Relaxed structures: Cr2AlC

In Cr2AlC, every Al atom was replaced by Cd, In or Sn. Each began in the structure of Cr2AlC, and the atoms and the lattice relaxed within its symmetry.

Cr2AlC (R3m), relaxed in r2SCAN (our DFT code):
{"group": "R3m", "cell": {"a": 2.82, "c": 19.017}, "sites": [["Al", "3a", 0, 0, 0.5573], ["C", "3a", 0, 0, 0.3897], ["Cr", "3a", 0, 0, 0.0001], ["Cr", "3a", 0, 0, 0.7792]]}

Cr2AlC (R3m), relaxed in r2SCAN+rVV10 (our DFT code):
{"group": "R3m", "cell": {"a": 2.814, "c": 18.992}, "sites": [["Al", "3a", 0, 0, 0.5573], ["C", "3a", 0, 0, 0.3897], ["Cr", "3a", 0, 0, 0], ["Cr", "3a", 0, 0, 0.7793]]}

Cr2AlC (R3m), relaxed in rMS-RPBEl (VASP):
{"group": "R3m", "cell": {"a": 2.835, "c": 19.039}, "sites": [["Al", "3a", 0, 0, 0.4427], ["C", "3a", 0, 0, 0.6103], ["Cr", "3a", 0, 0, 0.2208], ["Cr", "3a", 0, 0, 0.9999]]}

Cr2AlC (R3m), relaxed in HSE06 (our DFT code):
{"group": "R3m", "cell": {"a": 2.809, "c": 18.763}, "sites": [["Al", "3a", 0, 0, 0.5576], ["C", "3a", 0, 0, 0.3897], ["Cr", "3a", 0, 0, 0.7791], ["Cr", "3a", 0, 0, 0]]}

Cr2AlC (R3m), relaxed in HISS (our DFT code):
{"group": "R3m", "cell": {"a": 2.793, "c": 18.703}, "sites": [["Al", "3a", 0, 0, 0.4423], ["C", "3a", 0, 0, 0.6103], ["Cr", "3a", 0, 0, 0.2211], ["Cr", "3a", 0, 0, 0]]}

Cr2CdC (R3m), spin-polarized, relaxed in PBEsol (our DFT code):
{"group": "R3m", "cell": {"a": 2.869, "c": 20.147}, "sites": [["C", "3a", 0, 0, 0.6101], ["Cd", "3a", 0, 0, 0.4433], ["Cr", "3a", 0, 0, 0.2265], ["Cr", "3a", 0, 0, 0.9938]]}

Cr2CdC (R3m), spin-polarized, relaxed in r2SCAN+rVV10 (our DFT code):
{"group": "R3m", "cell": {"a": 2.948, "c": 20.248}, "sites": [["C", "3a", 0, 0, 0.3894], ["Cd", "3a", 0, 0, 0.5567], ["Cr", "3a", 0, 0, 0.007], ["Cr", "3a", 0, 0, 0.7732]]}

Cr2CdC (R3m), spin-polarized, relaxed in rMS-RPBEl (VASP) (doubtful):
{"group": "R3m", "cell": {"a": 2.958, "c": 20.2}, "sites": [["C", "3a", 0, 0, 0.6103], ["Cd", "3a", 0, 0, 0.4433], ["Cr", "3a", 0, 0, 0.2279], ["Cr", "3a", 0, 0, 0.9922]]}

Cr2InC (R3m), relaxed in PBEsol (our DFT code):
{"group": "R3m", "cell": {"a": 2.922, "c": 19.658}, "sites": [["C", "3a", 0, 0, 0.6103], ["Cr", "3a", 0, 0, 0.2259], ["Cr", "3a", 0, 0, 0.9946], ["In", "3a", 0, 0, 0.443]]}

Cr2InC (R3m), relaxed in r2SCAN+rVV10 (our DFT code):
{"group": "R3m", "cell": {"a": 2.928, "c": 19.735}, "sites": [["C", "3a", 0, 0, 0.6103], ["Cr", "3a", 0, 0, 0.2257], ["Cr", "3a", 0, 0, 0.9947], ["In", "3a", 0, 0, 0.4429]]}

Cr2InC (R3m), relaxed in rMS-RPBEl (VASP):
{"group": "R3m", "cell": {"a": 2.943, "c": 19.818}, "sites": [["C", "3a", 0, 0, 0.3897], ["Cr", "3a", 0, 0, 0.0053], ["Cr", "3a", 0, 0, 0.7743], ["In", "3a", 0, 0, 0.5571]]}

Cr2InC (R3m), relaxed in HISS (our DFT code):
{"group": "R3m", "cell": {"a": 2.887, "c": 19.71}, "sites": [["C", "3a", 0, 0, 0.6103], ["Cr", "3a", 0, 0, 0.2255], ["Cr", "3a", 0, 0, 0.9949], ["In", "3a", 0, 0, 0.4429]]}

Cr2SnC (R3m), spin-polarized, relaxed in PBEsol (our DFT code):
{"group": "R3m", "cell": {"a": 3.036, "c": 18.789}, "sites": [["C", "3a", 0, 0, 0.6109], ["Cr", "3a", 0, 0, 0.2267], ["Cr", "3a", 0, 0, 0.9933], ["Sn", "3a", 0, 0, 0.4428]]}

Cr2SnC (R3m), spin-polarized, relaxed in r2SCAN+rVV10 (our DFT code):
{"group": "R3m", "cell": {"a": 3.076, "c": 19.593}, "sites": [["C", "3a", 0, 0, 0.6112], ["Cr", "3a", 0, 0, 0.2228], ["Cr", "3a", 0, 0, 0.9961], ["Sn", "3a", 0, 0, 0.4435]]}

Cr2SnC (R3m), spin-polarized, relaxed in rMS-RPBEl (VASP):
{"group": "R3m", "cell": {"a": 3.074, "c": 19.505}, "sites": [["C", "3a", 0, 0, 0.3892], ["Cr", "3a", 0, 0, 0.0039], ["Cr", "3a", 0, 0, 0.7768], ["Sn", "3a", 0, 0, 0.5564]]}

Cr2SnC (R3m), spin-polarized, relaxed in HSE06 (our DFT code):
{"group": "R3m", "cell": {"a": 3.136, "c": 20.241}, "sites": [["C", "3a", 0, 0, 0.6123], ["Cr", "3a", 0, 0, 0.2223], ["Cr", "3a", 0, 0, 0.9962], ["Sn", "3a", 0, 0, 0.4428]]}

Cr2SnC (R3m), spin-polarized, relaxed in HISS (our DFT code) (doubtful):
{"group": "R3m", "cell": {"a": 3.133, "c": 21.14}, "sites": [["C", "3a", 0, 0, 0.6122], ["Cr", "3a", 0, 0, 0.2248], ["Cr", "3a", 0, 0, 0.9946], ["Sn", "3a", 0, 0, 0.4422]]}

Cr2CdC (R3m), held on the lattice of Cr2AlC, relaxed in r2SCAN (our DFT code):
{"group": "R3m", "cell": {"a": 2.82, "c": 19.017}, "sites": [["C", "3a", 0, 0, 0.6101], ["Cd", "3a", 0, 0, 0.4434], ["Cr", "3a", 0, 0, 0.2243], ["Cr", "3a", 0, 0, 0.9959]]}

Cr2CdC (R3m), held on the lattice of Cr2AlC, relaxed in PBEsol (our DFT code):
{"group": "R3m", "cell": {"a": 2.81, "c": 18.951}, "sites": [["C", "3a", 0, 0, 0.39], ["Cd", "3a", 0, 0, 0.5566], ["Cr", "3a", 0, 0, 0.0039], ["Cr", "3a", 0, 0, 0.7758]]}

Cr2CdC (R3m), held on the lattice of Cr2AlC, relaxed in r2SCAN+rVV10 (our DFT code):
{"group": "R3m", "cell": {"a": 2.814, "c": 18.992}, "sites": [["C", "3a", 0, 0, 0.6101], ["Cd", "3a", 0, 0, 0.4434], ["Cr", "3a", 0, 0, 0.2241], ["Cr", "3a", 0, 0, 0.9961]]}

Cr2CdC (R3m), held on the lattice of Cr2AlC, relaxed in rMS-RPBEl (VASP):
{"group": "R3m", "cell": {"a": 2.835, "c": 19.039}, "sites": [["C", "3a", 0, 0, 0.3899], ["Cd", "3a", 0, 0, 0.5566], ["Cr", "3a", 0, 0, 0.0039], ["Cr", "3a", 0, 0, 0.7758]]}

Cr2CdC (R3m), held on the lattice of Cr2AlC, relaxed in HISS (our DFT code):
{"group": "R3m", "cell": {"a": 2.794, "c": 18.703}, "sites": [["C", "3a", 0, 0, 0.39], ["Cd", "3a", 0, 0, 0.5565], ["Cr", "3a", 0, 0, 0.0041], ["Cr", "3a", 0, 0, 0.7756]]}
